Relaxed structures: IrNi2Sb6

Films of IrNi2Sb6 with (11-20) faces were cut to different thicknesses. Each has the bulk's composition, and bare surfaces. Indices refer to the conventional cell of the ordered crystal (P-31m). The in-plane lattice was held at the bulk's, and all atoms relaxed.

IrNi2Sb6 (P-31m), relaxed in PBEsol:
{"group": "P-31m", "cell": {"a": 6.633, "c": 5.004}, "sites": [["Ir", "1b", 0, 0, 0.5], ["Ni", "2c", "1/3", "2/3", 0], ["Sb", "6k", 0, 0.3532, 0.2607]]}

The (11-20) surface of IrNi2Sb6 (P-31m), 6.6 Å film, relaxed in r2SCAN:
18
Lattice="11.5567 0 0 0 5.0406 0 0 0 18.6494" pbc="T T F"
Sb 4.239 4.425 6.625
Sb 7.318 4.425 6.625
Sb 0 3.791 6.8
Ni 2.004 4.954 7.741
Ni 9.552 4.954 7.741
Ir 5.778 2.688 7.86
Sb 0 1.333 8.384
Sb 3.702 1.427 8.787
Sb 7.855 1.427 8.787
Sb 2.076 3.613 9.863
Sb 9.481 3.613 9.863
Sb 5.778 3.707 10.265
Ir 0 2.353 10.789
Ni 3.774 0.087 10.908
Ni 7.783 0.087 10.908
Sb 5.778 1.249 11.849
Sb 1.54 0.615 12.024
Sb 10.017 0.615 12.024

The (11-20) surface of IrNi2Sb6 (P-31m), 6.6 Å film, relaxed in PBEsol:
18
Lattice="11.4874 0 0 0 5.0042 0 0 0 18.6494" pbc="T T F"
Sb 4.199 4.401 6.631
Sb 7.288 4.401 6.631
Sb 0 3.724 6.882
Ir 5.744 2.628 7.785
Ni 1.99 4.905 7.756
Ni 9.497 4.905 7.756
Sb 0 1.295 8.475
Sb 3.669 1.422 8.78
Sb 7.819 1.422 8.78
Sb 2.075 3.582 9.869
Sb 9.413 3.582 9.869
Sb 5.744 3.709 10.175
Ni 3.754 0.099 10.894
Ni 7.734 0.099 10.894
Ir 0 2.376 10.864
Sb 5.744 1.28 11.767
Sb 1.544 0.603 12.018
Sb 9.943 0.603 12.018

The (11-20) surface of IrNi2Sb6 (P-31m), 9.9 Å film, relaxed in r2SCAN:
27
Lattice="11.5567 0 0 0 5.0406 0 0 0 21.9628" pbc="T T F"
Sb 4.209 4.392 6.559
Sb 7.348 4.392 6.559
Sb 0 3.655 6.792
Ni 1.974 4.948 7.705
Ni 9.582 4.948 7.705
Ir 5.778 2.648 7.762
Sb 0 1.287 8.537
Sb 3.69 1.406 8.798
Sb 7.867 1.406 8.798
Sb 2.037 3.708 9.815
Sb 9.52 3.708 9.815
Sb 5.778 3.73 10.086
Ni 3.806 0 10.981
Ni 7.751 0 10.981
Ir 0 2.52 10.981
Sb 5.778 1.311 11.877
Sb 2.037 1.333 12.148
Sb 9.52 1.333 12.148
Sb 3.69 3.635 13.165
Sb 7.867 3.635 13.165
Sb 0 3.753 13.426
Ir 5.778 2.393 14.201
Ni 1.974 0.092 14.258
Ni 9.582 0.092 14.258
Sb 0 1.385 15.171
Sb 4.209 0.649 15.403
Sb 7.348 0.649 15.403

The (11-20) surface of IrNi2Sb6 (P-31m), 9.9 Å film, relaxed in PBEsol:
27
Lattice="11.4874 0 0 0 5.0042 0 0 0 21.9628" pbc="T T F"
Sb 4.192 4.381 6.604
Sb 7.295 4.381 6.604
Sb 0 3.634 6.817
Ni 1.964 4.916 7.71
Ni 9.523 4.916 7.71
Ir 5.744 2.589 7.751
Sb 0 1.276 8.562
Sb 3.654 1.407 8.824
Sb 7.833 1.407 8.824
Sb 2.013 3.698 9.824
Sb 9.474 3.698 9.824
Sb 5.744 3.702 10.072
Ni 3.788 0 10.981
Ni 7.699 0 10.981
Ir 0 2.502 10.981
Sb 5.744 1.303 11.891
Sb 2.013 1.306 12.138
Sb 9.474 1.306 12.138
Sb 3.654 3.597 13.139
Sb 7.833 3.597 13.139
Sb 0 3.728 13.401
Ir 5.744 2.415 14.212
Ni 1.964 0.089 14.253
Ni 9.523 0.089 14.253
Sb 0 1.37 15.146
Sb 4.192 0.624 15.359
Sb 7.295 0.624 15.359

The (11-20) surface of IrNi2Sb6 (P-31m), 13.3 Å film, relaxed in r2SCAN:
36
Lattice="11.5567 0 0 0 5.0406 0 0 0 25.2762" pbc="T T F"
Sb 4.22 4.391 6.534
Sb 7.337 4.391 6.534
Sb 0 3.655 6.787
Ir 5.778 2.639 7.748
Ni 1.973 4.941 7.695
Ni 9.584 4.941 7.695
Sb 0 1.27 8.531
Sb 3.705 1.391 8.767
Sb 7.851 1.391 8.767
Sb 2.035 3.708 9.807
Sb 9.522 3.708 9.807
Sb 5.778 3.725 10.066
Ni 3.83 0.014 10.954
Ni 7.726 0.014 10.954
Ir 0 2.507 10.969
Sb 5.778 1.313 11.966
Sb 2.057 1.318 12.166
Sb 9.5 1.318 12.166
Sb 3.722 3.722 13.11
Sb 7.835 3.722 13.11
Sb 0 3.728 13.31
Ir 5.778 2.534 14.307
Ni 1.948 5.027 14.322
Ni 9.609 5.027 14.322
Sb 0 1.315 15.21
Sb 3.743 1.333 15.469
Sb 7.813 1.333 15.469
Sb 2.073 3.649 16.509
Sb 9.484 3.649 16.509
Sb 5.778 3.771 16.745
Ir 0 2.401 17.528
Ni 3.806 0.099 17.581
Ni 7.751 0.099 17.581
Sb 5.778 1.385 18.489
Sb 1.559 0.65 18.742
Sb 9.998 0.65 18.742

The (11-20) surface of IrNi2Sb6 (P-31m), 13.3 Å film, relaxed in PBEsol:
36
Lattice="11.4874 0 0 0 5.0042 0 0 0 25.2762" pbc="T T F"
Sb 4.198 4.387 6.583
Sb 7.29 4.387 6.583
Sb 0 3.634 6.831
Ir 5.744 2.59 7.741
Ni 1.964 4.907 7.715
Ni 9.524 4.907 7.715
Sb 0 1.257 8.574
Sb 3.666 1.402 8.802
Sb 7.821 1.402 8.802
Sb 2.008 3.7 9.836
Sb 9.479 3.7 9.836
Sb 5.744 3.708 10.052
Ni 3.809 0.021 10.961
Ni 7.679 0.021 10.961
Ir 0 2.479 10.988
Sb 5.744 1.31 11.959
Sb 2.039 1.305 12.175
Sb 9.448 1.305 12.175
Sb 3.705 3.699 13.102
Sb 7.783 3.699 13.102
Sb 0 3.694 13.318
Ir 5.744 2.525 14.288
Ni 1.935 4.984 14.316
Ni 9.552 4.984 14.316
Sb 0 1.297 15.224
Sb 3.735 1.304 15.44
Sb 7.752 1.304 15.44
Sb 2.077 3.602 16.475
Sb 9.41 3.602 16.475
Sb 5.744 3.747 16.702
Ir 0 2.414 17.535
Ni 3.78 0.097 17.561
Ni 7.707 0.097 17.561
Sb 5.744 1.371 18.445
Sb 1.546 0.617 18.693
Sb 9.941 0.617 18.693
